Orthorhombic WTaSiN from first principles

WTaSiN was derived from WMoSiN (Pmm2; itself made from Mo2CN by substitution) by replacing Mo by Ta.

Method
PBE: plane-wave DFT (Quantum ESPRESSO), gave the structure
SevenNet-0: machine-learned potential, relaxed for itself
LDA: plane-wave DFT (VASP), relaxed for itself

Computing times, on virtual CPUs of a shared server
Method | k-points | One run
PBE (Quantum ESPRESSO) | 14×14×7 | 2.8 min on 2 CPUs
LDA (VASP) | 14×14×7 | not given
r2SCAN+rVV10 (VASP) | 14×14×7 | not given
SevenNet-0 | n/a | under 1 s on 1 CPU
One run is the wall time to compute the 4-atom cell from scratch, at fixed geometry with those k-points, plus any analysis of its bands, orbitals and charges, which differs between methods.

The density of states is a broadened average over interpolated bands, and can be 20% or more from the value at the Fermi level itself. The Fermi velocity is from interpolated bands, which at times puts it 10 to 20% too low.

Structure
{"space_group": "Pmm2 (No. 25)", "abc_angstrom": [2.811, 2.879, 6.612], "angles": [90, 90, 90], "sites": [["N", "1b", 0, 0.5, 0.5029], ["Si", "1a", 0, 0, 0.9642], ["Ta", "1d", 0.5, 0.5, 0.2389], ["W", "1c", 0.5, 0, 0.6273]]}

Properties
Formation energy (eV/atom): PBE gives −0.183, SevenNet-0 gives −0.263, LDA gives −0.427
Volume per atom (Å³): PBE gives 13.38, SevenNet-0 gives 13.71, LDA gives 12.89
Density of states at E_F (states/eV per atom): PBE gives 0.38, LDA gives 0.36
Mean Fermi velocity (10⁵ m/s): PBE gives 4.5, LDA gives 4.7

It has no band gap in PBE, and the states at the Fermi level are mainly Ta d and W d.

Stability
At 0 K, SevenNet-0 finds it unstable, with imaginary vibration in a supercell of 16 atoms (down to 123i cm⁻¹).